TiRu3Al2 (P-3m1)

TiRu3Al2 was built from NbRu3Al2 (P-3m1; itself made from RuAl by substitution) by replacing Nb by Ti.

We optimised the atoms and lattice with plane-wave PBEsol, keeping the symmetry. For comparison we relaxed it with the machine-learned potential PET-OMAD-S.

Computing times, on virtual CPUs of a shared Intel Xeon (Granite Rapids) server
Method | k-points | One run
PBEsol | 11×11×8 | 41 s on 1 CPU
r2SCAN | 11×11×8 | 90 s on 1 CPU
PET-OMAD-S | n/a | under 1 s on 1 CPU
One run is the wall time to compute the 6-atom cell from scratch, at fixed geometry with those k-points, plus any analysis of its bands, orbitals and charges, which differs between methods.

The plasma energy is the unscreened one, from the bands' slopes on the Fermi surface, which was sampled on a fine grid of its own, and not on the k-mesh. It is not the plasmon's energy, which is shifted by transitions between bands. Among metals that have been measured, Drude fits to optical data mostly come within 10% of such values for simple and noble metals. They are up to about 40% lower for transition metals and their compounds, and lower still for strongly correlated ones. The mean over directions is a root mean square. The resistivity is only the part that phonons cause in a perfect, ordered crystal, by the Boltzmann equation with harmonic phonons and no thermal expansion. In tests, half of 39 compounds measured 1.2 to 2 times PBEsol's, in part from their defects. A third measured more, carbides often several times as much, and a few somewhat less. The mean over directions is the inverse of the mean conductivity, and is near a polycrystal's value.

The crystal is trigonal (P-3m1). Its primitive cell in extended XYZ format, in Å:
6
Lattice="4.2581 0 0 -2.129 3.6876 0 0 0 5.1578" pbc="T T T"
Al 0 2.458 3.474
Al 2.129 1.229 1.683
Ti 0 0 0
Ru 2.129 1.229 4.258
Ru 0 0 2.579
Ru 0 2.458 0.9

At 0 K, PBEsol finds no imaginary vibration in a supercell of 108 atoms.

Method | Formation energy (eV/atom) | Volume per atom (Å³) | Resistivity from phonons at 300 K (mean over directions), in μΩ cm | Drude plasma energy (mean over directions), in eV
PBEsol | −0.721 | 13.50 | 15.1 | 4.55
PET-OMAD-S | −0.722 | 13.47 | n/a | n/a

It has no band gap in PBEsol, and the states at the Fermi level are mainly Ru d.